Relaxed structures from a DFT study of Mo on Ga's site in GaP (F-43m)

They can include metastable forms and reference structures, such as a clean host or a free molecule. Learned potentials proposed many of the starting structures, and made any amorphous part.

A periodic cell (Ga26MoP27, charge +3), relaxed in r2SCAN:
54
Lattice="-8.178 0 8.178 0 8.178 8.178 -8.178 8.178 0" pbc="T T T"
Ga -2.783 2.794 0.084
Ga -5.409 5.42 0.061
Ga -5.446 2.747 2.732
Ga -2.742 5.448 2.739
Ga -2.77 0.069 2.772
Ga -0.074 2.782 2.774
Ga -8.122 5.418 2.769
Ga -5.409 8.126 2.769
P -4.087 4.081 4.093
P -6.816 6.817 4.109
P -9.532 9.53 4.11
Ga -5.401 0.071 5.402
Ga -2.728 2.737 5.447
Ga -8.099 2.791 5.4
Ga -5.441 5.448 5.436
Ga -0.061 5.416 5.405
Ga -2.78 8.116 5.401
Ga -10.891 5.473 5.467
Ga -8.173 8.177 5.473
Ga -5.473 10.903 5.47
P -6.818 4.114 6.824
P -9.538 6.821 6.819
P -4.113 6.816 6.819
P -12.243 9.531 6.82
P -6.818 9.541 6.817
P -9.533 12.247 6.82
Ga -5.4 2.781 8.101
Ga -2.77 5.413 8.113
Ga -8.177 5.481 8.177
Ga -10.883 8.18 8.183
Ga -5.476 8.178 8.174
Ga -8.177 10.888 8.178
Mo -8.159 16.278 8.196
P -9.531 4.117 9.536
P -12.245 6.819 9.541
P -6.818 6.821 9.54
P -15.048 9.531 9.476
P -9.538 9.542 9.539
P -4.112 9.529 9.536
P -6.82 12.248 9.537
P -12.271 12.264 9.556
P -9.576 14.988 9.557
Ga -5.466 5.469 10.887
Ga -8.182 8.181 10.882
Ga -10.889 10.9 10.884
P -9.538 6.817 12.244
P -6.82 9.531 12.247
P -12.267 9.588 12.27
P -14.975 12.265 12.261
P -9.565 12.262 12.274
P -12.266 14.977 12.265
P -12.262 12.264 14.973
P -14.969 14.993 14.962
P -9.456 9.491 15.091

A periodic cell (Ga26MoP27, charge +1, atomic moments summing to 1.7 μB), relaxed in r2SCAN:
54
Lattice="-8.178 0 8.178 0 8.178 8.178 -8.178 8.178 0" pbc="T T T"
Ga -2.738 2.747 0.031
Ga -5.418 5.428 0.031
Ga -5.45 2.736 2.731
Ga -0.029 2.751 2.739
Ga -2.729 5.457 2.73
Ga -5.435 8.165 2.743
Ga -2.756 0.041 2.754
Ga -8.149 5.427 2.758
P -4.086 4.093 4.089
P -6.815 6.821 4.1
P -9.54 9.546 4.097
Ga -5.423 0.041 5.423
Ga -8.15 2.747 5.441
Ga -2.729 2.735 5.449
Ga -0.029 5.429 5.419
Ga -5.449 5.455 5.446
Ga -2.742 8.164 5.439
Ga -10.895 5.459 5.462
Ga -8.179 8.186 5.457
Ga -5.456 10.9 5.457
P -6.816 4.106 6.814
P -9.537 6.821 6.817
P -4.101 6.819 6.814
P -12.257 9.545 6.817
P -6.816 9.543 6.817
P -9.54 12.26 6.815
Ga -5.438 2.753 8.144
Ga -2.759 5.428 8.145
Ga -8.179 5.464 8.18
Ga -10.896 8.184 8.176
Ga -5.457 8.185 8.178
Ga -8.179 10.902 8.178
Mo -8.169 16.286 8.186
P -9.541 4.103 9.542
P -12.255 6.822 9.543
P -6.816 6.822 9.538
P -9.539 9.543 9.54
P -4.099 9.547 9.542
P -14.998 9.554 9.529
P -6.815 12.259 9.541
P -12.272 12.261 9.553
P -9.583 14.962 9.578
Ga -5.462 5.461 10.894
Ga -8.178 8.183 10.897
Ga -10.898 10.901 10.9
P -9.541 6.822 12.258
P -6.817 9.545 12.259
P -12.265 9.558 12.268
P -14.98 12.26 12.263
P -9.552 12.26 12.275
P -12.266 14.98 12.267
P -9.525 9.541 15.012
P -12.259 12.259 14.984
P -14.952 14.962 14.954

A periodic cell (Ga26MoP27, charge -1), relaxed in r2SCAN:
54
Lattice="-8.178 0 8.178 0 8.178 8.178 -8.178 8.178 0" pbc="T T T"
Ga -2.732 5.447 2.717
Ga -5.46 8.18 2.719
Ga -8.178 10.897 2.721
P -4.096 4.079 4.083
P -6.821 6.801 4.079
P -9.552 9.53 4.076
Ga -2.737 2.71 5.442
Ga -5.461 5.447 5.447
Ga -8.187 8.171 5.435
Ga -5.46 10.902 5.442
Ga -8.18 13.621 5.451
P -6.82 4.083 6.806
P -9.549 6.808 6.807
P -4.095 6.806 6.805
P -12.28 9.53 6.805
P -6.823 9.532 6.806
P -9.555 12.25 6.802
Ga -8.187 5.442 8.171
Ga -10.921 8.171 8.171
Ga -5.453 8.173 8.17
Mo -0.009 8.168 8.169
Ga -13.637 10.895 8.179
Ga -8.187 10.902 8.171
Ga -2.738 10.9 8.162
Ga -10.905 13.622 8.177
Ga -5.47 13.622 8.161
P -9.552 4.082 9.537
P -12.278 6.802 9.536
P -6.823 6.808 9.534
P -15.009 9.527 9.529
P -9.551 9.532 9.536
P -4.094 9.533 9.535
P -12.275 12.261 9.532
P -6.818 12.251 9.539
P -9.523 14.994 9.505
Ga -5.457 5.446 10.9
Ga -8.187 8.172 10.904
Ga -10.914 10.904 10.898
Ga -5.458 10.89 10.898
Ga -8.197 13.621 10.887
Ga -10.903 16.326 10.883
P -9.553 6.805 12.262
P -12.278 9.545 12.257
P -6.823 9.533 12.262
P -15.001 12.261 12.261
P -9.551 12.262 12.258
P -12.277 14.996 12.26
Ga -10.916 8.184 13.619
Ga -8.194 10.899 13.62
Ga -10.917 13.625 13.618
Ga -13.652 16.328 13.633
P -9.549 9.534 14.986
P -12.278 12.262 14.984
P -15.031 14.993 15.011

A periodic cell (Ga26MoP27, charge -1, atomic moments summing to 1.5 μB), relaxed in r2SCAN:
54
Lattice="-8.178 0 8.178 0 8.178 8.178 -8.178 8.178 0" pbc="T T T"
Ga -2.73 5.431 2.708
Ga -8.179 10.891 2.734
Ga -5.427 8.16 2.753
P -4.095 4.074 4.085
P -6.815 6.796 4.088
P -9.553 9.525 4.08
Ga -8.18 8.171 5.44
Ga -2.769 8.161 5.408
Ga -10.913 10.885 5.446
Ga -5.455 10.899 5.442
Ga -5.465 5.431 5.456
Ga -0.004 5.458 5.46
P -6.83 4.059 6.811
P -9.545 6.806 6.808
P -4.098 6.799 6.804
P -12.28 9.523 6.806
P -6.82 9.532 6.809
P -9.551 12.254 6.804
Mo -8.198 0.134 8.159
Ga -8.188 5.435 8.17
Ga -10.916 8.169 8.174
Ga -5.454 8.168 8.17
Ga -13.626 10.888 8.185
Ga -8.183 10.904 8.173
Ga -2.76 10.892 8.154
Ga -10.891 13.637 8.181
Ga -5.483 13.637 8.157
P -9.548 4.058 9.527
P -12.275 6.797 9.537
P -6.825 6.803 9.534
P -9.548 9.532 9.536
P -4.095 9.527 9.538
P -12.268 12.264 9.537
P -6.817 12.257 9.541
P -9.479 15.018 9.466
P -14.938 9.51 9.606
Ga -5.457 5.443 10.9
Ga -8.188 8.169 10.904
Ga -10.912 10.899 10.903
Ga -5.458 10.888 10.899
Ga -8.193 13.641 10.879
Ga -10.888 16.306 10.871
P -9.553 12.275 12.249
P -9.556 6.796 12.254
P -12.276 9.545 12.258
P -6.82 9.528 12.262
P -14.999 12.266 12.266
P -12.275 14.991 12.259
Ga -8.2 10.897 13.597
Ga -10.915 13.623 13.62
Ga -13.665 16.306 13.643
P -9.635 9.543 14.893
P -12.285 12.271 14.98
P -15.07 15.017 15.055

A periodic cell (Ga26MoP27, charge -3), relaxed in r2SCAN:
54
Lattice="-8.178 0 8.178 0 8.178 8.178 -8.178 8.178 0" pbc="T T T"
P -4.072 4.069 4.104
P -6.797 6.8 4.088
P -9.534 9.529 4.09
Ga -2.739 8.116 5.436
Ga -8.164 8.168 5.443
Ga -5.449 5.435 5.472
Ga -10.884 10.883 5.474
P -6.802 4.061 6.826
P -9.531 6.803 6.825
P -4.076 6.777 6.832
P -12.27 9.529 6.823
P -6.8 9.532 6.824
P -9.531 12.263 6.823
Ga -8.169 5.428 8.187
Ga -10.914 8.168 8.192
Ga -5.428 8.169 8.182
Ga -13.647 10.845 8.249
Ga -8.162 10.918 8.193
Ga -10.833 13.66 8.251
P -9.379 15.106 9.413
P -15.043 9.41 9.498
P -12.258 12.258 9.544
P -9.531 4.061 9.554
P -12.274 6.803 9.557
P -6.8 6.801 9.554
P -9.532 9.532 9.553
P -4.068 9.533 9.551
P -6.795 12.273 9.562
Ga -10.888 5.439 10.903
Ga -13.644 8.22 10.896
Ga -8.173 8.169 10.925
Ga -16.289 10.846 10.891
Ga -10.907 10.904 10.931
Ga -5.442 10.882 10.911
Ga -13.603 13.61 10.931
Ga -8.212 13.686 10.852
Ga -10.834 16.285 10.857
P -9.54 12.302 12.241
P -9.523 6.777 12.276
P -12.266 9.527 12.266
P -6.803 9.534 12.283
P -14.985 12.256 12.276
P -12.263 15.023 12.274
Ga -13.599 10.903 13.627
Ga -8.182 10.928 13.595
Ga -10.911 13.622 13.623
Ga -16.284 13.658 13.695
Ga -13.683 16.285 13.7
P -9.734 9.673 14.787
P -12.291 12.302 14.998
P -15.132 15.108 15.153
Mo -8.333 8.415 16.206
Ga -10.933 10.924 16.345
Ga -13.688 13.687 16.319

A periodic cell (Ga26MoP27, charge -2, atomic moments summing to 0.6 μB), relaxed in r2SCAN:
54
Lattice="-8.178 0 8.178 0 8.178 8.178 -8.178 8.178 0" pbc="T T T"
P -4.091 4.073 4.081
P -6.815 6.795 4.074
P -9.547 9.523 4.074
Ga -8.178 8.165 5.432
Ga -2.747 8.163 5.422
Ga -10.906 10.882 5.444
Ga -5.462 5.438 5.452
P -6.817 4.056 6.804
P -9.546 6.8 6.806
P -4.085 6.793 6.807
P -12.279 9.524 6.801
P -6.814 9.528 6.805
P -9.548 12.251 6.801
Mo -8.21 0.109 8.139
Ga -8.184 5.424 8.165
Ga -10.922 8.166 8.172
Ga -5.442 8.167 8.167
Ga -13.632 10.872 8.205
Ga -8.181 10.903 8.172
Ga -10.869 13.639 8.202
P -9.448 15.034 9.45
P -9.543 4.054 9.531
P -12.276 6.793 9.535
P -6.821 6.8 9.529
P -9.547 9.527 9.537
P -4.081 9.523 9.536
P -12.265 12.262 9.53
P -6.812 12.254 9.538
P -14.976 9.487 9.558
Ga -10.897 5.434 10.886
Ga -13.627 8.176 10.903
Ga -8.182 8.168 10.907
Ga -16.324 10.874 10.901
Ga -10.915 10.9 10.905
Ga -5.453 10.882 10.891
Ga -13.627 13.617 10.9
Ga -8.209 13.641 10.863
Ga -10.867 16.29 10.858
P -9.55 12.272 12.246
P -9.543 6.792 12.261
P -12.273 9.533 12.255
P -6.812 9.528 12.263
P -14.995 12.264 12.265
P -12.274 15.003 12.255
Ga -13.623 10.899 13.614
Ga -8.21 10.892 13.599
Ga -10.92 13.618 13.609
Ga -16.328 13.639 13.655
Ga -13.673 16.293 13.657
P -9.614 9.545 14.905
P -12.281 12.271 14.98
P -15.081 15.034 15.074
Ga -10.925 10.888 16.315
Ga -13.668 13.641 16.318

A periodic cell (Ga26MoP27, atomic moments summing to 0.8 μB), relaxed in r2SCAN:
54
Lattice="-8.178 0 8.178 0 8.178 8.178 -8.178 8.178 0" pbc="T T T"
Ga -2.738 0.019 2.734
Ga -5.453 2.735 2.727
Ga -0.018 2.745 2.734
Ga -8.167 5.447 2.733
P -4.09 4.095 4.087
P -6.814 6.822 4.087
P -9.543 9.548 4.092
Ga -5.443 0.018 5.438
Ga -8.168 2.746 5.437
Ga -2.733 2.732 5.449
Ga -5.455 5.458 5.446
Ga -0.02 5.451 5.444
Ga -8.178 8.186 5.448
Ga -10.902 5.463 5.452
P -6.816 4.102 6.811
P -9.54 6.824 6.814
P -4.099 6.82 6.809
P -12.269 9.548 6.815
P -6.817 9.546 6.814
P -9.547 12.266 6.813
Ga -10.91 2.739 8.181
Ga -5.451 2.742 8.173
Ga -13.613 5.441 8.175
Ga -2.742 5.449 8.17
Ga -8.18 5.461 8.176
Ga -10.908 8.186 8.175
Ga -5.454 8.186 8.177
Ga -8.18 10.911 8.175
Mo -8.176 16.323 8.175
P -9.545 4.101 9.54
P -12.266 6.82 9.539
P -6.819 6.823 9.538
P -9.543 9.547 9.536
P -4.095 9.55 9.541
P -15.01 9.551 9.535
P -12.273 12.272 9.542
P -6.812 12.268 9.538
P -9.559 14.991 9.541
Ga -10.908 5.461 10.901
Ga -5.461 5.459 10.899
Ga -13.623 8.185 10.908
Ga -8.182 8.187 10.9
Ga -10.908 10.91 10.895
P -9.545 6.822 12.262
P -6.818 9.546 12.26
P -12.268 9.561 12.265
P -14.994 12.273 12.269
P -9.553 12.271 12.261
P -12.269 14.994 12.262
Ga -10.915 8.182 13.621
Ga -13.635 10.91 13.629
P -9.531 9.55 14.994
P -12.26 12.264 14.981
P -14.975 14.986 14.989

A periodic cell (Ga26MoP27, atomic moments summing to 2.3 μB), relaxed in r2SCAN:
54
Lattice="-8.178 0 8.178 0 8.178 8.178 -8.178 8.178 0" pbc="T T T"
Ga -2.737 0.023 2.729
Ga -5.455 2.736 2.723
Ga -0.002 2.732 2.736
Ga -8.171 5.458 2.736
Ga -5.411 8.167 2.766
P -4.09 4.091 4.088
P -6.81 6.817 4.098
P -9.54 9.543 4.095
Ga -5.449 0.023 5.441
Ga -2.727 2.735 5.449
Ga -2.772 8.169 5.404
Ga -5.459 5.446 5.455
Ga -10.902 5.456 5.453
Ga -8.176 8.181 5.454
P -6.821 4.078 6.816
P -9.541 6.819 6.816
P -4.1 6.817 6.806
P -12.26 9.545 6.814
P -6.817 9.55 6.814
P -9.543 12.274 6.812
Mo -8.19 0.077 8.167
Ga -13.621 5.46 8.187
Ga -8.18 5.452 8.174
Ga -2.736 5.463 8.166
Ga -10.903 8.183 8.181
Ga -5.457 8.183 8.171
Ga -13.622 10.908 8.176
Ga -8.18 10.916 8.176
Ga -2.745 10.916 8.171
P -9.539 4.08 9.533
P -12.256 6.815 9.547
P -6.82 6.82 9.534
P -4.099 9.548 9.535
P -9.542 9.55 9.538
P -12.268 12.272 9.543
P -6.816 12.275 9.541
P -9.535 14.999 9.543
P -14.931 9.519 9.606
Ga -10.9 5.445 10.898
Ga -5.459 5.459 10.896
Ga -8.184 8.183 10.898
Ga -10.906 10.909 10.903
P -9.549 6.817 12.256
P -6.821 9.548 12.257
P -12.27 9.563 12.264
P -14.988 12.273 12.266
P -9.551 12.275 12.261
P -12.269 14.993 12.265
Ga -8.188 5.461 13.618
Ga -13.63 10.909 13.628
Ga -8.186 10.916 13.609
P -9.625 9.549 14.906
P -12.272 12.276 14.984
P -14.991 14.999 14.999

A periodic cell (Ga26MoP27, charge +2, atomic moments summing to 1.1 μB), relaxed in r2SCAN:
54
Lattice="-8.178 0 8.178 0 8.178 8.178 -8.178 8.178 0" pbc="T T T"
Ga -2.74 2.755 0.023
Ga -5.435 5.444 0.015
Ga -2.75 0.03 2.738
Ga -5.455 2.744 2.721
Ga -0.026 2.752 2.731
Ga -8.161 5.444 2.746
P -4.091 4.088 4.088
P -6.814 6.819 4.087
P -9.548 9.547 4.086
Ga -5.438 0.029 5.43
Ga -8.156 2.754 5.444
Ga -0.026 5.443 5.423
Ga -10.904 5.467 5.45
Ga -5.449 5.471 5.447
Ga -8.187 8.199 5.445
Ga -2.728 2.738 5.453
Ga -5.462 10.911 5.451
P -6.814 4.103 6.81
P -9.543 6.81 6.809
P -4.093 6.822 6.811
P -12.265 9.542 6.808
P -6.821 9.532 6.812
P -9.541 12.264 6.811
Ga -5.44 2.754 8.148
Ga -2.752 5.444 8.151
Ga -8.18 5.472 8.175
Ga -10.905 8.195 8.168
Ga -5.459 8.197 8.179
Ga -8.182 10.915 8.174
Mo -8.171 16.297 8.186
P -9.546 4.102 9.541
P -12.271 6.82 9.539
P -6.819 6.813 9.541
P -9.543 9.532 9.537
P -4.099 9.545 9.54
P -15.001 9.564 9.527
P -12.27 12.259 9.545
P -6.822 12.261 9.538
P -9.575 14.97 9.566
Ga -10.912 5.469 10.902
Ga -5.459 5.466 10.898
Ga -13.625 8.199 10.907
Ga -8.178 8.199 10.902
Ga -10.897 10.913 10.901
P -9.549 6.82 12.262
P -12.265 9.549 12.268
P -6.816 9.548 12.261
P -14.993 12.26 12.257
P -9.544 12.257 12.274
P -12.27 14.994 12.263
Ga -10.905 8.199 13.63
P -9.525 9.552 15.015
P -12.266 12.256 14.982
P -14.97 14.97 14.956

A periodic cell (Ga63MoP64, charge +1, atomic moments summing to 1.7 μB), relaxed in r2SCAN:
128
Lattice="-10.904 0 10.904 0 10.904 10.904 -10.904 10.904 0" pbc="T T T"
Ga -2.744 2.744 0.025
Ga -5.448 5.448 0.007
Ga -8.151 8.153 0.025
Ga -5.456 2.731 2.73
Ga -0.025 2.746 2.744
Ga -8.174 5.446 2.731
Ga -2.731 5.455 2.731
Ga -5.448 8.173 2.732
Ga -8.16 10.886 2.744
Ga -2.753 0.03 2.753
Ga -10.88 8.152 2.752
P -4.09 4.087 4.091
P -6.815 6.812 4.09
P -9.538 9.539 4.096
P -12.266 12.267 4.099
Ga -8.175 2.73 5.448
Ga -0.008 5.449 5.449
Ga -2.731 8.173 5.449
Ga -5.452 0.01 5.452
Ga -2.729 2.73 5.456
Ga -10.898 5.448 5.456
Ga -5.452 5.451 5.452
Ga -13.628 8.178 5.457
Ga -8.173 8.173 5.456
Ga -10.903 10.902 5.459
Ga -5.451 10.899 5.452
Ga -8.18 13.628 5.457
P -6.814 4.087 6.814
P -9.54 6.814 6.815
P -4.089 6.812 6.815
P -12.266 9.539 6.817
P -6.815 9.54 6.815
P -14.992 12.266 6.816
P -9.541 12.264 6.817
P -12.266 14.99 6.815
Ga -8.151 0.03 8.151
Ga -10.88 2.744 8.161
Ga -5.448 2.73 8.174
Ga -2.73 5.446 8.174
Ga -13.629 5.457 8.179
Ga -8.173 5.455 8.172
Ga -16.351 8.179 8.18
Ga -10.902 8.177 8.178
Ga -5.456 8.173 8.172
Ga -0.025 8.152 8.151
Ga -13.629 10.904 8.179
Ga -8.178 10.901 8.179
Ga -2.743 10.886 8.161
Ga -10.905 13.628 8.179
Ga -5.457 13.628 8.179
Ga -8.181 16.35 8.181
P -9.54 4.097 9.539
P -12.266 6.816 9.542
P -6.815 6.814 9.54
P -14.991 9.539 9.542
P -9.541 9.539 9.541
P -4.098 9.54 9.538
P -17.708 12.266 9.542
P -12.267 12.265 9.541
P -6.817 12.265 9.542
P -14.992 14.991 9.542
P -9.542 14.989 9.543
P -12.267 17.708 9.54
Ga -8.158 2.747 10.877
Ga -5.454 5.449 10.896
Ga -10.903 5.458 10.904
Ga -13.629 8.177 10.906
Ga -8.178 8.177 10.902
Ga -2.753 8.152 10.877
Ga -16.348 10.902 10.905
Ga -10.904 10.902 10.904
Ga -5.459 10.902 10.904
Ga -13.629 13.628 10.902
Ga -8.178 13.628 10.906
Ga -10.903 16.349 10.904
Mo -10.899 21.763 10.909
P -12.268 4.097 12.268
P -14.992 6.814 12.268
P -9.541 6.815 12.267
P -17.71 9.54 12.27
P -12.267 9.539 12.268
P -6.817 9.539 12.267
P -20.45 12.27 12.26
P -14.991 12.265 12.267
P -9.541 12.265 12.267
P -4.099 12.267 12.267
P -17.718 14.992 12.273
P -12.265 14.989 12.266
P -6.815 14.991 12.266
P -14.998 17.711 12.272
P -9.539 17.709 12.269
P -12.292 20.427 12.289
Ga -8.179 5.457 13.629
Ga -10.905 8.177 13.629
Ga -5.457 8.178 13.628
Ga -13.629 10.902 13.63
Ga -8.179 10.905 13.63
Ga -16.351 13.627 13.628
Ga -10.903 13.628 13.63
Ga -13.627 16.349 13.627
P -12.268 6.814 14.993
P -14.992 9.54 14.993
P -9.541 9.539 14.991
P -17.718 12.272 14.995
P -12.266 12.265 14.991
P -6.816 12.267 14.993
P -20.439 14.992 14.994
P -14.994 14.993 14.993
P -9.542 14.991 14.993
P -17.718 17.718 14.994
P -12.272 17.711 14.999
P -14.998 20.438 14.998
Ga -10.904 10.902 16.349
Ga -8.18 8.179 16.351
Ga -13.629 13.627 16.351
Ga -16.356 16.356 16.356
P -12.27 9.54 17.712
P -14.993 12.272 17.719
P -9.542 12.267 17.709
P -17.719 14.994 17.719
P -12.274 14.99 17.72
P -20.44 17.711 17.713
P -14.994 17.718 17.719
P -17.713 20.439 17.714
P -14.992 14.991 20.439
P -17.713 17.711 20.44
P -20.421 20.427 20.421
P -12.257 12.264 20.457

A periodic cell (Ga63MoP64, charge -1), relaxed in r2SCAN:
128
Lattice="-10.904 0 10.904 0 10.904 10.904 -10.904 10.904 0" pbc="T T T"
P -4.088 4.086 4.088
P -6.816 6.814 4.088
P -9.54 9.537 4.087
P -12.271 12.267 4.086
Ga -8.184 8.182 5.449
Ga -10.905 10.904 5.44
Ga -13.626 13.625 5.448
Ga -8.179 13.629 5.449
Ga -5.453 5.45 5.451
P -6.816 4.087 6.815
P -9.541 6.812 6.814
P -4.09 6.814 6.815
P -12.266 9.541 6.813
P -6.814 9.54 6.813
P -14.995 12.267 6.813
P -9.543 12.263 6.813
P -12.267 14.993 6.813
Ga -8.184 5.446 8.183
Ga -10.906 8.176 8.175
Ga -5.45 8.181 8.183
Ga -13.633 10.903 8.175
Ga -8.177 10.905 8.176
Ga -16.36 13.625 8.182
Ga -10.903 13.631 8.175
Ga -5.45 13.629 8.178
Ga -13.626 16.359 8.181
P -9.54 4.083 9.54
P -12.265 6.812 9.543
P -6.815 6.811 9.54
P -14.995 9.541 9.542
P -9.541 9.539 9.54
P -4.087 9.536 9.54
P -17.721 12.267 9.537
P -12.268 12.266 9.54
P -6.813 12.263 9.543
P -14.995 14.993 9.541
P -9.543 14.993 9.542
P -12.27 17.717 9.538
Mo -10.904 0.002 10.903
Ga -10.905 5.439 10.904
Ga -13.632 8.175 10.902
Ga -8.176 8.175 10.905
Ga -16.367 10.904 10.903
Ga -10.904 10.904 10.904
Ga -5.441 10.903 10.905
Ga -19.086 13.619 10.915
Ga -13.633 13.631 10.905
Ga -8.176 13.631 10.902
Ga -16.356 16.356 10.91
Ga -10.905 16.365 10.904
Ga -13.622 19.084 10.917
P -12.242 20.461 12.243
P -12.269 4.082 12.269
P -14.994 6.811 12.267
P -9.543 6.811 12.265
P -17.721 9.537 12.268
P -12.268 9.539 12.267
P -6.814 9.541 12.266
P -20.459 12.248 12.254
P -14.995 12.263 12.265
P -9.541 12.266 12.267
P -4.086 12.266 12.27
P -17.718 14.994 12.264
P -12.266 14.993 12.266
P -6.813 14.993 12.267
P -14.996 17.715 12.266
P -9.539 17.717 12.269
Ga -13.625 5.446 13.624
Ga -16.359 8.181 13.625
Ga -10.903 8.175 13.632
Ga -19.086 10.912 13.626
Ga -13.632 10.905 13.632
Ga -8.176 10.903 13.632
Ga -21.796 13.62 13.627
Ga -16.36 13.629 13.629
Ga -10.906 13.631 13.632
Ga -5.448 13.624 13.625
Ga -19.081 16.353 13.63
Ga -13.631 16.358 13.63
Ga -8.183 16.358 13.625
Ga -16.355 19.081 13.631
Ga -10.916 19.084 13.622
Ga -13.621 21.788 13.622
P -12.267 6.811 14.993
P -14.995 9.54 14.995
P -9.542 9.541 14.994
P -17.719 12.267 14.993
P -12.265 12.263 14.995
P -6.813 12.267 14.995
P -20.447 14.994 14.995
P -14.993 14.99 14.992
P -9.542 14.993 14.995
P -17.72 17.718 14.993
P -12.268 17.716 14.995
P -14.997 20.447 14.996
Ga -13.626 8.181 16.358
Ga -16.357 10.91 16.355
Ga -10.903 10.903 16.367
Ga -13.63 13.629 16.358
Ga -8.183 13.624 16.36
Ga -21.802 16.356 16.356
Ga -16.356 16.355 16.356
Ga -10.911 16.356 16.356
Ga -19.081 19.081 16.358
Ga -13.632 19.081 16.354
Ga -16.357 21.802 16.356
P -12.268 9.536 17.721
P -14.994 12.267 17.718
P -9.537 12.266 17.722
P -17.72 14.99 17.719
P -12.266 14.993 17.717
P -20.445 17.715 17.716
P -14.993 17.718 17.719
P -17.716 20.447 17.715
Ga -13.627 10.911 19.085
Ga -10.915 13.621 19.085
Ga -19.082 16.357 19.081
Ga -13.631 16.353 19.081
Ga -21.795 19.083 19.089
Ga -16.358 19.081 19.08
Ga -19.091 21.789 19.092
P -14.995 14.994 20.446
P -17.717 17.716 20.445
P -12.256 12.25 20.455
P -20.469 20.46 20.469
Ga -13.627 13.621 21.796
Ga -16.356 16.356 21.801
Ga -19.09 19.084 21.796

A periodic cell (Ga63MoP64, charge -2, atomic moments summing to 0.6 μB), relaxed in r2SCAN:
128
Lattice="-10.904 0 10.904 0 10.904 10.904 -10.904 10.904 0" pbc="T T T"
P -4.088 4.084 4.087
P -6.817 6.814 4.088
P -9.54 9.537 4.085
P -12.274 12.266 4.085
Ga -8.187 8.185 5.449
Ga -10.906 10.902 5.434
Ga -13.621 13.622 5.448
Ga -5.454 5.448 5.451
P -6.818 4.084 6.818
P -9.542 6.808 6.814
P -4.09 6.812 6.816
P -12.267 9.54 6.814
P -6.809 9.541 6.811
P -14.997 12.267 6.812
P -9.545 12.263 6.812
P -12.265 14.997 6.814
Ga -8.188 5.439 8.19
Ga -10.907 8.173 8.175
Ga -5.446 8.184 8.187
Ga -13.635 10.901 8.174
Ga -8.174 10.906 8.174
Ga -2.74 10.903 8.163
Ga -16.363 13.621 8.188
Ga -10.901 13.633 8.176
Ga -13.619 16.366 8.19
P -9.538 4.068 9.543
P -12.264 6.808 9.546
P -6.813 6.809 9.541
P -14.995 9.541 9.543
P -9.54 9.539 9.54
P -4.084 9.536 9.543
P -17.726 12.265 9.535
P -12.268 12.266 9.541
P -6.812 12.263 9.545
P -14.995 14.997 9.543
P -9.544 14.996 9.545
P -12.268 17.73 9.541
Mo -10.941 0.102 10.87
Ga -10.905 5.425 10.904
Ga -13.633 8.174 10.902
Ga -8.176 8.173 10.906
Ga -16.376 10.902 10.903
Ga -10.904 10.903 10.904
Ga -5.436 10.903 10.906
Ga -19.092 13.596 10.938
Ga -13.633 13.633 10.907
Ga -8.176 13.633 10.902
Ga -2.733 13.619 10.887
Ga -16.356 16.356 10.92
Ga -10.904 16.378 10.905
Ga -13.599 19.109 10.939
P -12.193 20.498 12.21
P -12.266 4.069 12.273
P -14.995 6.809 12.267
P -9.546 6.808 12.263
P -17.726 9.537 12.268
P -12.269 9.539 12.269
P -6.814 9.54 12.267
P -20.439 12.21 12.279
P -14.997 12.263 12.263
P -9.541 12.265 12.269
P -4.083 12.264 12.275
P -17.719 14.992 12.265
P -12.265 14.996 12.265
P -6.813 14.998 12.265
P -14.994 17.719 12.266
P -9.541 17.733 12.268
Ga -13.62 5.44 13.621
Ga -16.362 8.185 13.622
Ga -10.902 8.173 13.633
Ga -19.077 10.913 13.637
Ga -13.636 10.907 13.634
Ga -8.174 10.901 13.635
Ga -21.777 13.598 13.624
Ga -16.36 13.63 13.635
Ga -10.907 13.634 13.633
Ga -5.447 13.621 13.621
Ga -19.082 16.35 13.631
Ga -13.633 16.361 13.633
Ga -8.191 16.365 13.618
Ga -16.352 19.078 13.633
Ga -10.934 19.107 13.608
Ga -13.6 21.766 13.606
P -12.268 6.81 14.995
P -14.999 9.542 14.998
P -9.542 9.54 14.995
P -17.708 12.27 15.005
P -12.264 12.263 14.997
P -6.812 12.267 14.997
P -20.447 14.992 14.995
P -14.991 14.992 14.991
P -9.544 14.998 14.996
P -17.72 17.716 14.992
P -12.27 17.718 14.994
P -14.994 20.448 14.994
Ga -13.624 8.184 16.362
Ga -16.358 10.924 16.354
Ga -10.903 10.903 16.372
Ga -19.078 13.63 16.353
Ga -13.634 13.63 16.36
Ga -8.188 13.621 16.361
Ga -21.793 16.357 16.357
Ga -16.356 16.354 16.356
Ga -10.922 16.36 16.353
Ga -19.079 19.078 16.361
Ga -13.634 19.076 16.352
Ga -16.356 21.793 16.357
P -12.267 9.535 17.722
P -15.007 12.268 17.707
P -9.534 12.264 17.725
P -17.722 14.993 17.722
P -12.267 14.998 17.713
P -20.446 17.718 17.719
P -14.993 17.718 17.721
P -17.719 20.448 17.719
Ga -16.353 13.63 19.079
Ga -10.921 13.62 19.074
Ga -19.08 16.361 19.08
Ga -13.632 16.35 19.081
Ga -21.775 19.108 19.11
Ga -16.361 19.078 19.079
Ga -19.11 21.766 19.111
P -12.326 12.28 20.383
P -15 14.998 20.447
P -17.719 17.719 20.443
P -20.509 20.499 20.517
Ga -16.36 16.36 21.792
Ga -19.109 19.108 21.778
